Relaxed structures: Mn3RhN

Hydrostatic pressure was applied to Mn3RhN. The atoms and the lattice relaxed at each pressure.

Mn3RhN (Pm-3m), relaxed in LDA (Quantum ESPRESSO):
{"group": "Pm-3m", "cell": {"a": 3.678}, "sites": [["Mn", "3c", 0, 0.5, 0.5], ["N", "1b", 0.5, 0.5, 0.5], ["Rh", "1a", 0, 0, 0]]}

Mn3RhN (Pm-3m), relaxed in PBE+rVV10L (VASP):
{"group": "Pm-3m", "cell": {"a": 3.743}, "sites": [["Mn", "3c", 0, 0.5, 0.5], ["N", "1b", 0.5, 0.5, 0.5], ["Rh", "1a", 0, 0, 0]]}

Mn3RhN (Pm-3m), relaxed in r2SCAN (VASP):
{"group": "Pm-3m", "cell": {"a": 3.726}, "sites": [["Mn", "3c", 0, 0.5, 0.5], ["N", "1b", 0.5, 0.5, 0.5], ["Rh", "1a", 0, 0, 0]]}

Mn3RhN (Pm-3m), relaxed in PBE (CP2K):
{"group": "Pm-3m", "cell": {"a": 3.767}, "sites": [["Mn", "3c", 0, 0.5, 0.5], ["N", "1b", 0.5, 0.5, 0.5], ["Rh", "1a", 0, 0, 0]]}

Mn3RhN (Pm-3m), at 3 GPa, relaxed in LDA (Quantum ESPRESSO):
{"group": "Pm-3m", "cell": {"a": 3.668}, "sites": [["Mn", "3c", 0, 0.5, 0.5], ["N", "1b", 0.5, 0.5, 0.5], ["Rh", "1a", 0, 0, 0]]}

Mn3RhN (Pm-3m), at 3 GPa, relaxed in PBE+rVV10L (VASP):
{"group": "Pm-3m", "cell": {"a": 3.731}, "sites": [["Mn", "3c", 0, 0.5, 0.5], ["N", "1b", 0.5, 0.5, 0.5], ["Rh", "1a", 0, 0, 0]]}

Mn3RhN (Pm-3m), at 3 GPa, relaxed in r2SCAN (VASP):
{"group": "Pm-3m", "cell": {"a": 3.714}, "sites": [["Mn", "3c", 0, 0.5, 0.5], ["N", "1b", 0.5, 0.5, 0.5], ["Rh", "1a", 0, 0, 0]]}

Mn3RhN (Pm-3m), at 3 GPa, relaxed in PBE (CP2K):
{"group": "Pm-3m", "cell": {"a": 3.754}, "sites": [["Mn", "3c", 0, 0.5, 0.5], ["N", "1b", 0.5, 0.5, 0.5], ["Rh", "1a", 0, 0, 0]]}

Mn3RhN (Pm-3m), at 6 GPa, relaxed in LDA (Quantum ESPRESSO):
{"group": "Pm-3m", "cell": {"a": 3.657}, "sites": [["Mn", "3c", 0, 0.5, 0.5], ["N", "1b", 0.5, 0.5, 0.5], ["Rh", "1a", 0, 0, 0]]}

Mn3RhN (Pm-3m), at 6 GPa, relaxed in PBE+rVV10L (VASP):
{"group": "Pm-3m", "cell": {"a": 3.719}, "sites": [["Mn", "3c", 0, 0.5, 0.5], ["N", "1b", 0.5, 0.5, 0.5], ["Rh", "1a", 0, 0, 0]]}

Mn3RhN (Pm-3m), at 6 GPa, relaxed in r2SCAN (VASP):
{"group": "Pm-3m", "cell": {"a": 3.703}, "sites": [["Mn", "3c", 0, 0.5, 0.5], ["N", "1b", 0.5, 0.5, 0.5], ["Rh", "1a", 0, 0, 0]]}

Mn3RhN (Pm-3m), at 6 GPa, relaxed in PBE (CP2K):
{"group": "Pm-3m", "cell": {"a": 3.742}, "sites": [["Mn", "3c", 0, 0.5, 0.5], ["N", "1b", 0.5, 0.5, 0.5], ["Rh", "1a", 0, 0, 0]]}

Mn3RhN (Pm-3m), at 12 GPa, relaxed in LDA (Quantum ESPRESSO):
{"group": "Pm-3m", "cell": {"a": 3.638}, "sites": [["Mn", "3c", 0, 0.5, 0.5], ["N", "1b", 0.5, 0.5, 0.5], ["Rh", "1a", 0, 0, 0]]}

Mn3RhN (Pm-3m), at 12 GPa, relaxed in PBE+rVV10L (VASP):
{"group": "Pm-3m", "cell": {"a": 3.698}, "sites": [["Mn", "3c", 0, 0.5, 0.5], ["N", "1b", 0.5, 0.5, 0.5], ["Rh", "1a", 0, 0, 0]]}

Mn3RhN (Pm-3m), at 12 GPa, relaxed in r2SCAN (VASP):
{"group": "Pm-3m", "cell": {"a": 3.682}, "sites": [["Mn", "3c", 0, 0.5, 0.5], ["N", "1b", 0.5, 0.5, 0.5], ["Rh", "1a", 0, 0, 0]]}

Mn3RhN (Pm-3m), at 12 GPa, relaxed in PBE (CP2K):
{"group": "Pm-3m", "cell": {"a": 3.719}, "sites": [["Mn", "3c", 0, 0.5, 0.5], ["N", "1b", 0.5, 0.5, 0.5], ["Rh", "1a", 0, 0, 0]]}
